Crystal record: Li2TaNbO6 (R-3)

The starting structure is that of LiNbO3 (R-3c), with 1/2 of the Nb replaced by Ta in one ordered arrangement.

We optimised the atoms and lattice with plane-wave PBE, keeping the symmetry. We then ran the hybrid r2SCANh on the result. For comparison we relaxed it with the machine-learned potential PET-OMat-S.

Computing times, on virtual CPUs of a shared Intel Xeon (Granite Rapids) server
Method | k-points | One run
PBE | 6×6×6 | 39 s on 1 CPU
r2SCAN | 6×6×6 | 2.2 min on 1 CPU
r2SCANh | 4×4×4 | 4.4 min on 1 CPU
PET-OMat-S | n/a | under 1 s on 1 CPU
One run is the wall time to compute the 10-atom cell from scratch, at fixed geometry with those k-points, plus any analysis of its bands, orbitals and charges, which differs between methods.

A machine-learned potential finds that this structure, once disturbed, distorts and gains at least 8 meV per atom. In PBE, the valence edge lies off the points of symmetry and was only roughly located, which at times puts the hole mass 10% or more off.

The crystal is trigonal (R-3). Its primitive cell in fractional coordinates:
a, b, c = 5.51, 5.51, 5.51 Å; α, β, γ = 56.43°, 56.43°, 56.43°
Li 0.2232 0.2232 0.2232
Li 0.7768 0.7768 0.7768
O 0.7572 0.1296 0.3698
O 0.3698 0.7572 0.1296
O 0.2428 0.8704 0.6302
O 0.8704 0.6302 0.2428
O 0.6302 0.2428 0.8704
O 0.1296 0.3698 0.7572
Nb 0.5 0.5 0.5
Ta 0 0 0

Property | Method and value
Band gap (eV) | PBE gives 2.82, r2SCANh gives 4.02
Formation energy (eV/atom) | PBE gives −2.621
Volume per atom (Å³) | PBE gives 10.85, PET-OMat-S gives 10.95
Bulk modulus (GPa) | PBE gives 142, PET-OMat-S gives 139
Harmonic-mean electron mass (m_e) | PBE gives 0.631
Harmonic-mean hole mass (m_e) | PBE gives 1.84

In PBE the gap is indirect; the valence edge is mainly O p; the conduction edge is mainly Nb d and Ta d.

A sample of this composition has been made, with a cell that fits R3c (Buryy et al., 2021).

At 0 K, PBE finds it unstable, with imaginary vibration at the zone centre (down to 124i cm⁻¹).